Relaxed structures: Ca5Ag

Films of Ca5Ag were cut with (010) or (100) faces. Each has the bulk's composition, and bare surfaces. The in-plane lattice was held at the bulk's, and all atoms relaxed.

Ca5Ag (C2/m), relaxed in vdW-DF3-opt2 (Quantum ESPRESSO):
{"group": "C2/m", "cell": {"a": 12.993, "b": 3.782, "c": 9.264, "beta": 112.64}, "sites": [["Ag", "2c", 0, 0, 0.5], ["Ca", "2a", 0, 0, 0], ["Ca", "4i", 0.1289, 0.5, 0.3701], ["Ca", "4i", 0.1729, 0.5, 0.7907]]}

The (010) surface of Ca5Ag (C2/m), 7.7 Å film, relaxed in r2SCAN (our DFT code):
24
Lattice="12.9998 -0.1113 0 -3.1623 8.9828 0 0 0 18.7452" pbc="T T F"
Ca 10.379 1.969 6.311
Ca -0.541 6.902 6.311
Ca 4.919 4.436 6.544
Ag 6.5 -0.056 6.728
Ca 1.045 3.424 6.805
Ca 8.793 5.448 6.805
Ag -1.581 4.491 7.948
Ca 3.837 1.037 8.28
Ca 6.001 7.835 8.28
Ca 0 0 8.395
Ca 7.291 2.111 8.667
Ca 2.547 6.76 8.667
Ca 10.628 2.213 10.078
Ca -0.79 6.658 10.078
Ca 4.919 4.436 10.35
Ca 1.082 3.399 10.465
Ca 8.756 5.473 10.465
Ag 6.5 -0.056 10.797
Ca 3.874 1.012 11.94
Ca 5.964 7.86 11.94
Ag -1.581 4.491 12.017
Ca 0 0 12.201
Ca 7.54 2.355 12.434
Ca 2.298 6.516 12.434

The (010) surface of Ca5Ag (C2/m), 7.7 Å film, relaxed in PBEsol (our DFT code):
24
Lattice="12.7557 -0.0699 0 -3.0761 8.7733 0 0 0 18.7452" pbc="T T F"
Ca 10.145 1.916 6.371
Ca -0.465 6.788 6.371
Ca 4.84 4.352 6.595
Ag 6.378 -0.035 6.799
Ca 1.017 3.303 6.759
Ca 8.663 5.4 6.759
Ag -1.538 4.387 8.014
Ca 0 0 8.397
Ca 3.791 1.034 8.375
Ca 5.889 7.669 8.375
Ca 7.176 2.15 8.67
Ca 2.503 6.553 8.67
Ca 10.419 2.131 10.076
Ca -0.74 6.572 10.076
Ca 4.84 4.352 10.349
Ca 1.049 3.317 10.37
Ca 8.631 5.386 10.37
Ag 6.378 -0.035 10.731
Ag -1.538 4.387 11.946
Ca 3.823 1.048 11.986
Ca 5.856 7.655 11.986
Ca 0 0 12.151
Ca 7.451 2.366 12.374
Ca 2.229 6.337 12.374

The (100) surface of Ca5Ag (C2/m), 12.1 Å film, relaxed in r2SCAN (our DFT code):
12
Lattice="9.5232 0 0 0 3.8321 0 0 0 23.1823" pbc="T T F"
Ca 9.055 0 6.596
Ca 5.421 0 6.8
Ag 7.197 1.916 8.423
Ca 2.525 1.916 8.614
Ca 9.082 0 10.079
Ca 5.433 0 10.545
Ca 2.085 1.916 12.637
Ca 7.958 1.916 13.103
Ca 4.992 0 14.568
Ag 0.321 0 14.759
Ca 2.097 1.916 16.382
Ca 7.986 1.916 16.587

The (100) surface of Ca5Ag (C2/m), 12.1 Å film, relaxed in PBEsol (our DFT code):
12
Lattice="9.2969 0 0 0 3.7769 0 0 0 23.1823" pbc="T T F"
Ca 8.877 0 6.678
Ca 5.274 0 6.837
Ag 7.027 1.888 8.476
Ca 2.478 1.888 8.666
Ca 8.899 0 10.124
Ca 5.288 0 10.556
Ca 2.051 1.888 12.627
Ca 7.737 1.888 13.058
Ca 4.861 0 14.517
Ag 0.311 0 14.706
Ca 2.065 1.888 16.345
Ca 7.759 1.888 16.505

The (100) surface of Ca5Ag (C2/m), 12.1 Å film, relaxed in vdW-DF3-opt2 (Quantum ESPRESSO):
12
Lattice="9.2623 0 0 0 3.7816 0 0 0 23.1823" pbc="T T F"
Ca 8.847 0 6.664
Ca 5.215 0 6.807
Ag 6.966 1.891 8.47
Ca 2.46 1.891 8.674
Ca 8.86 0 10.124
Ca 5.248 0 10.572
Ca 2.064 1.891 12.61
Ca 7.714 1.891 13.058
Ca 4.851 0 14.508
Ag 0.346 0 14.713
Ca 2.097 1.891 16.376
Ca 7.727 1.891 16.519
